Computed properties of HfRuIn5 (P4/mmm)

HfRuIn5 was modelled from HfIrGa5 (P4/mmm) by replacing Ga by In, then replacing Ir by Ru.

How was it computed?
The DFT code relaxed the cell in r2SCAN, with the DFT code's soft PAW datasets, plane waves to 500 eV, Gaussian smearing of 0.1 eV. A copy was also relaxed with the hybrid HSE06, PBEsol and the machine-learned potential PET-OMat-S.

Computing times, on virtual CPUs of a shared AMD EPYC server
Method | k-points | One run
r2SCAN | 8×8×5 | 55 s on 1 CPU
PBEsol | 8×8×5 | 37 s on 1 CPU
r2SCAN+rVV10 | 8×8×5 | 33 s on 1 CPU
HSE06 | 7×7×4 | 54 s on 4 CPUs
PET-OMat-S | n/a | under 1 s on 1 CPU
PBEsol+DMFT (w2dynamics) | 8×8×6 | not given
One run is the wall time to compute the 7-atom cell from scratch, at fixed geometry with those k-points, plus any analysis of its bands, orbitals and charges, which differs between methods. DMFT's k-points and times are for primitive cells, which can have fewer atoms, and one run covers its bands and all the iterations of its loop.

HSE06 tends to make a metal's bands too wide and its moments too large, so a GGA is often nearer to measurement. The density of states is a broadened average over interpolated bands, and can be 20% or more from the value at the Fermi level itself.

What does the calculation predict?
Property | r2SCAN | HSE06 | PBEsol | PET-OMat-S
Formation energy (eV/atom) | −0.161 | −0.171 | −0.103 | −0.057
Volume per atom (Å³) | 21.48 | 21.50 | 21.08 | 22.12
Bulk modulus (GPa) | 97 | 97 | 98 | 82
Density of states at E_F (states/eV per atom) | 0.40 | 0.34 | 0.44 | n/a
Shear modulus (GPa) | 37 | 38 | 37 | 29
Debye temperature from elasticity (K) | 236 | 241 | 238 | 212
Highest phonon at Γ (cm⁻¹) | n/a | 218 | 218 | 199

It has no band gap in r2SCAN, and the states at the Fermi level are mainly In p, Ru d and Hf d. It has none in HSE06 either. Dynamical mean-field theory (PBEsol+DMFT in w2dynamics; U = 4.7 eV and J = 0.62 eV on Ru d) describes the paramagnet at 600 K. Such results depend on U and J. The paramagnet is a Fermi liquid. It has a mass enhancement of 1.1 and no large unscreened d moment.

What is known of its stability?
At 0 K, PBEsol finds no imaginary vibration at the zone centre.

Where are the atoms?
{"space_group": "P4/mmm (No. 123)", "abc_angstrom": [4.536, 4.536, 7.309], "angles": [90, 90, 90], "sites": [["In", "1c", 0.5, 0.5, 0], ["In", "4i", 0, 0.5, 0.2959], ["Hf", "1a", 0, 0, 0], ["Ru", "1b", 0, 0, 0.5]]}